Crystal record: TiCr2Ta3C6 (P3)

TiCr2Ta3C6 was built from VTaC2 (P-6; itself made from TaN by substitution) by replacing 66.7% of the V by Cr in an ordered pattern, then replacing V by Ti.

We optimised the atoms and lattice with plane-wave PBE in VASP, keeping the symmetry. For comparison we relaxed it with the machine-learned potential SevenNet-0.

Computing times, on virtual CPUs of a shared server
Method | k-points | One run
PBE (VASP) | 7×7×6 | 2 min on 4 CPUs
SevenNet-0 | n/a | under 1 s on 1 CPU
One run is the wall time to compute the 12-atom cell from scratch, at fixed geometry with those k-points, plus any analysis of its bands, orbitals and charges, which differs between methods.

The density of states is a broadened average over interpolated bands, and can be 20% or more from the value at the Fermi level itself. The properties listed below are for a state with no moment on Cr. The formation energy's elemental references include diamond-cubic C.

The crystal is trigonal (P3). Its primitive cell in POSCAR format:
TiCr2Ta3C6
1.0
0 -4.4516 2.5701
0 4.4516 2.5701
-5.8033 0 0
C Cr Ti Ta
6 2 1 3
Direct
0.3713 0.0132 0.0123
0.6419 0.6287 0.0123
0.9868 0.3581 0.0123
0.4199 0.013 0.4916
0.5931 0.5801 0.4916
0.987 0.4069 0.4916
0 0 0.9705
0.6667 0.3333 0.2583
0.6667 0.3333 0.7587
0.3333 0.6667 0.2477
0 0 0.5026
0.3333 0.6667 0.7504

Method | Formation energy (eV/atom) | Volume per atom (Å³) | Bulk modulus (GPa) | Density of states within 0.4 eV of E_F (states/eV per atom)
PBE | 0.037 | 11.07 | n/a | 0.50
SevenNet-0 | −0.042 | 11.03 | 193 | n/a

It has no band gap in PBE, and the states at the Fermi level are mainly Cr d and Ta d.

At 0 K, SevenNet-0 finds it unstable, with imaginary vibration in a supercell of 48 atoms (down to 75i cm⁻¹). In PBE it is unstable against its elements.